Relaxed structures: TaS2

Biaxial strain was applied to a sheet of TaS2 in its plane. Positive strain is tensile. Only the atoms relaxed in the strained cells.

A sheet of TaS2, +4% biaxial strain in its plane, relaxed in PBE:
3
Lattice="3.4745 0 0 -1.7373 3.009 0 0 0 16.1324" pbc="T T F"
S 0 2.006 6.542
Ta 0 0 8.066
S 0 2.006 9.59
